Relaxed structures: Nb2Pt2Se5Te3

In Nb2Pt2Se5Te3, every Nb atom was replaced by W or Re. Each began in the structure of Nb2Pt2Se5Te3, and the atoms and the lattice relaxed within its symmetry.

W2Pt2Se5Te3 (P3m1), unstable to distortion according to a learned potential, relaxed in r2SCAN+rVV10:
{"group": "P3m1", "cell": {"a": 3.639, "c": 24.589}, "sites": [["Pt", "1a", 0, 0, 0.0037], ["Pt", "1a", 0, 0, 0.2565], ["Se", "1b", "1/3", "2/3", 0.3113], ["Se", "1b", "1/3", "2/3", 0.5501], ["Se", "1c", "2/3", "1/3", 0.2015], ["Se", "1c", "2/3", "1/3", 0.4277], ["Se", "1c", "2/3", "1/3", 0.9469], ["Te", "1b", "1/3", "2/3", 0.0668], ["Te", "1b", "1/3", "2/3", 0.8207], ["Te", "1c", "2/3", "1/3", 0.6771], ["W", "1a", 0, 0, 0.4888], ["W", "1a", 0, 0, 0.7489]]}

Re2Pt2Se5Te3 (P3m1), spin-polarized, unstable to distortion according to a learned potential, relaxed in r2SCAN+rVV10 (doubtful):
{"group": "P3m1", "cell": {"a": 3.755, "c": 22.715}, "sites": [["Pt", "1a", 0, 0, 0.0014], ["Pt", "1a", 0, 0, 0.2536], ["Re", "1a", 0, 0, 0.4914], ["Re", "1a", 0, 0, 0.7515], ["Se", "1b", "1/3", "2/3", 0.3103], ["Se", "1b", "1/3", "2/3", 0.5527], ["Se", "1c", "2/3", "1/3", 0.1971], ["Se", "1c", "2/3", "1/3", 0.4301], ["Se", "1c", "2/3", "1/3", 0.9427], ["Te", "1b", "1/3", "2/3", 0.0664], ["Te", "1b", "1/3", "2/3", 0.8227], ["Te", "1c", "2/3", "1/3", 0.6801]]}
